SnMoS3Te (P3m1)

SnMoS3Te was built from ZrMoS3Te (P3m1; itself made from MoS2 by substitution) by replacing Zr by Sn.

How was it computed?
GPAW relaxed the cell in PBE+D3(BJ), with GPAW's PBE PAW data sets, plane waves to 550 eV, Gaussian smearing of 0.1 eV, D3(BJ) dispersion.

Computing times, on virtual CPUs of a shared server
Method | k-points | One run
PBE+D3(BJ) (GPAW) | 13×13×3 | 3 min on 2 CPUs
r2SCAN+rVV10 (VASP) | 13×13×3 | not given
One run is the wall time to compute the 6-atom cell from scratch, at fixed geometry with those k-points, plus any analysis of its bands, orbitals and charges, which differs between methods.

A machine-learned potential finds that this structure, once disturbed, distorts and gains at least 32 meV per atom. The density of states is a broadened average over interpolated bands, and can be 20% or more from the value at the Fermi level itself. The formation energy's elemental references include the S8 molecule.

Where are the atoms?
The crystal is trigonal (P3m1). Its primitive cell in POSCAR format:
SnMoS3Te
1.0
3.3047 0 0
-1.6523 2.8619 0
0 0 13.4515
S Sn Mo Te
3 1 1 1
Direct
0.6667 0.3333 0.6249
0.3333 0.6667 0.4147
0.6667 0.3333 0.8506
0.6667 0.3333 0.2926
0.3333 0.6667 0.7377
0.3333 0.6667 0.0795

What does the calculation predict?
Method | Formation energy (eV/atom) | Volume per atom (Å³) | Density of states at E_F (states/eV per atom)
PBE+D3(BJ) | −0.467 | 21.20 | 0.42

It has no band gap in PBE+D3(BJ), and the states at the Fermi level are mainly Te p and S p.